Relaxed structures: Mg2ZnO3

One point defect at a time was put into Mg2ZnO3: Zn vacancy; Li interstitial. The perfect cell has 30 atoms. Its lattice was held, and the atoms relaxed.

A neutral Li interstitial in Mg2ZnO3 (Immm), 30-atom cell, relaxed in PBE (VASP):
31
Lattice="-4.5433 -2.1373 -4.5364 -4.5433 -2.1373 4.5364 -6.0577 4.2745 0" pbc="T T T"
Mg -6.067 0.08 -3.078
O -6.086 -2.119 -3.003
Mg -9.122 -0.014 -2.997
O -9.105 2.154 -2.926
Mg -4.573 -2.015 -1.645
O -10.63 0.038 -1.595
O -7.521 -0.003 -1.634
O -4.544 0.026 -1.607
Mg -7.528 -2.139 -1.525
Mg -7.573 2.138 -1.5
O -5.996 -2.19 0
O -9.054 -2.14 0
Zn -12.478 -0.132 0
Zn -8.656 -0.118 0
Zn -5.938 0.012 0
Zn -3.044 -0.003 0
Zn -0.099 0.001 0
Li -10.568 0.833 0
O -9.136 2.08 0
O -6.067 2.144 0
O -3.059 2.135 0
Mg -7.528 -2.139 1.525
Mg -7.573 2.138 1.5
Mg -4.573 -2.015 1.645
O -10.63 0.038 1.595
O -7.521 -0.003 1.634
O -4.544 0.026 1.607
O -9.105 2.154 2.926
O -6.086 -2.119 3.003
Mg -9.122 -0.014 2.997
Mg -6.067 0.08 3.078
